Relaxed structures: SrMg2Zn2

In SrMg2Zn2, every Zn atom was replaced by Cu, Ag, Cd or Hg. Each began in the structure of SrMg2Zn2, and the atoms and the lattice relaxed within its symmetry.

SrMg2Zn2 (I4/mmm), relaxed in PBEsol (our DFT code):
{"group": "I4/mmm", "cell": {"a": 4.417, "c": 12.019}, "sites": [["Mg", "4d", 0, 0.5, 0.25], ["Sr", "2a", 0, 0, 0], ["Zn", "4e", 0, 0, 0.3956]]}

SrMg2Zn2 (I4/mmm), relaxed in MS-PBEl (VASP):
{"group": "I4/mmm", "cell": {"a": 4.486, "c": 12.231}, "sites": [["Mg", "4d", 0, 0.5, 0.25], ["Sr", "2a", 0, 0, 0], ["Zn", "4e", 0, 0, 0.3971]]}

SrMg2Zn2 (I4/mmm), relaxed in HISS (our DFT code):
{"group": "I4/mmm", "cell": {"a": 4.474, "c": 12.402}, "sites": [["Mg", "4d", 0, 0.5, 0.25], ["Sr", "2a", 0, 0, 0], ["Zn", "4e", 0, 0, 0.3963]]}

SrMg2Zn2 (I4/mmm), relaxed in HSE06 (our DFT code):
{"group": "I4/mmm", "cell": {"a": 4.48, "c": 12.374}, "sites": [["Mg", "4d", 0, 0.5, 0.25], ["Sr", "2a", 0, 0, 0], ["Zn", "4e", 0, 0, 0.3956]]}

SrMg2Cu2 (I4/mmm), relaxed in MS-PBEl (VASP):
{"group": "I4/mmm", "cell": {"a": 4.347, "c": 11.895}, "sites": [["Cu", "4e", 0, 0, 0.3963], ["Mg", "4d", 0, 0.5, 0.25], ["Sr", "2a", 0, 0, 0]]}

SrMg2Cu2 (I4/mmm), relaxed in HISS (our DFT code):
{"group": "I4/mmm", "cell": {"a": 4.392, "c": 11.917}, "sites": [["Cu", "4e", 0, 0, 0.3942], ["Mg", "4d", 0, 0.5, 0.25], ["Sr", "2a", 0, 0, 0]]}

SrMg2Cu2 (I4/mmm), relaxed in HSE06 (our DFT code):
{"group": "I4/mmm", "cell": {"a": 4.416, "c": 11.735}, "sites": [["Cu", "4e", 0, 0, 0.3933], ["Mg", "4d", 0, 0.5, 0.25], ["Sr", "2a", 0, 0, 0]]}

SrMg2Ag2 (I4/mmm), relaxed in r2SCAN (our DFT code):
{"group": "I4/mmm", "cell": {"a": 4.428, "c": 12.661}, "sites": [["Ag", "4e", 0, 0, 0.3893], ["Mg", "4d", 0, 0.5, 0.25], ["Sr", "2a", 0, 0, 0]]}

SrMg2Ag2 (I4/mmm), relaxed in MS-PBEl (VASP):
{"group": "I4/mmm", "cell": {"a": 4.473, "c": 12.674}, "sites": [["Ag", "4e", 0, 0, 0.3887], ["Mg", "4d", 0, 0.5, 0.25], ["Sr", "2a", 0, 0, 0]]}

SrMg2Ag2 (I4/mmm), relaxed in HISS (our DFT code):
{"group": "I4/mmm", "cell": {"a": 4.488, "c": 12.775}, "sites": [["Ag", "4e", 0, 0, 0.3894], ["Mg", "4d", 0, 0.5, 0.25], ["Sr", "2a", 0, 0, 0]]}

SrMg2Ag2 (I4/mmm), relaxed in HSE06 (our DFT code):
{"group": "I4/mmm", "cell": {"a": 4.481, "c": 12.722}, "sites": [["Ag", "4e", 0, 0, 0.3889], ["Mg", "4d", 0, 0.5, 0.25], ["Sr", "2a", 0, 0, 0]]}

SrMg2Cd2 (I4/mmm), relaxed in r2SCAN (our DFT code):
{"group": "I4/mmm", "cell": {"a": 4.594, "c": 12.979}, "sites": [["Cd", "4e", 0, 0, 0.391], ["Mg", "4d", 0, 0.5, 0.25], ["Sr", "2a", 0, 0, 0]]}

SrMg2Cd2 (I4/mmm), relaxed in MS-PBEl (VASP):
{"group": "I4/mmm", "cell": {"a": 4.636, "c": 13.018}, "sites": [["Cd", "4e", 0, 0, 0.3904], ["Mg", "4d", 0, 0.5, 0.25], ["Sr", "2a", 0, 0, 0]]}

SrMg2Cd2 (I4/mmm), relaxed in HISS (our DFT code):
{"group": "I4/mmm", "cell": {"a": 4.612, "c": 13.199}, "sites": [["Cd", "4e", 0, 0, 0.3921], ["Mg", "4d", 0, 0.5, 0.25], ["Sr", "2a", 0, 0, 0]]}

SrMg2Cd2 (I4/mmm), relaxed in HSE06 (our DFT code):
{"group": "I4/mmm", "cell": {"a": 4.61, "c": 13.183}, "sites": [["Cd", "4e", 0, 0, 0.3916], ["Mg", "4d", 0, 0.5, 0.25], ["Sr", "2a", 0, 0, 0]]}

SrMg2Hg2 (I4/mmm), relaxed in MS-PBEl (VASP):
{"group": "I4/mmm", "cell": {"a": 4.57, "c": 12.847}, "sites": [["Hg", "4e", 0, 0, 0.3869], ["Mg", "4d", 0, 0.5, 0.25], ["Sr", "2a", 0, 0, 0]]}

SrMg2Hg2 (I4/mmm), relaxed in HISS (our DFT code):
{"group": "I4/mmm", "cell": {"a": 4.558, "c": 12.973}, "sites": [["Hg", "4e", 0, 0, 0.3883], ["Mg", "4d", 0, 0.5, 0.25], ["Sr", "2a", 0, 0, 0]]}

SrMg2Hg2 (I4/mmm), relaxed in HSE06 (our DFT code):
{"group": "I4/mmm", "cell": {"a": 4.558, "c": 12.971}, "sites": [["Hg", "4e", 0, 0, 0.3878], ["Mg", "4d", 0, 0.5, 0.25], ["Sr", "2a", 0, 0, 0]]}

SrMg2Ag2 (I4/mmm), held on the lattice of SrMg2Zn2, relaxed in PBEsol (our DFT code):
{"group": "I4/mmm", "cell": {"a": 4.417, "c": 12.019}, "sites": [["Ag", "4e", 0, 0, 0.3878], ["Mg", "4d", 0, 0.5, 0.25], ["Sr", "2a", 0, 0, 0]]}

SrMg2Ag2 (I4/mmm), held on the lattice of SrMg2Zn2, relaxed in r2SCAN (our DFT code):
{"group": "I4/mmm", "cell": {"a": 4.456, "c": 12.097}, "sites": [["Ag", "4e", 0, 0, 0.3872], ["Mg", "4d", 0, 0.5, 0.25], ["Sr", "2a", 0, 0, 0]]}

SrMg2Ag2 (I4/mmm), held on the lattice of SrMg2Zn2, relaxed in MS-PBEl (VASP):
{"group": "I4/mmm", "cell": {"a": 4.509, "c": 12.169}, "sites": [["Ag", "4e", 0, 0, 0.3869], ["Mg", "4d", 0, 0.5, 0.25], ["Sr", "2a", 0, 0, 0]]}

SrMg2Ag2 (I4/mmm), held on the lattice of SrMg2Zn2, relaxed in HISS (our DFT code):
{"group": "I4/mmm", "cell": {"a": 4.477, "c": 12.385}, "sites": [["Ag", "4e", 0, 0, 0.3883], ["Mg", "4d", 0, 0.5, 0.25], ["Sr", "2a", 0, 0, 0]]}

SrMg2Ag2 (I4/mmm), held on the lattice of SrMg2Zn2, relaxed in HSE06 (our DFT code):
{"group": "I4/mmm", "cell": {"a": 4.48, "c": 12.374}, "sites": [["Ag", "4e", 0, 0, 0.3879], ["Mg", "4d", 0, 0.5, 0.25], ["Sr", "2a", 0, 0, 0]]}
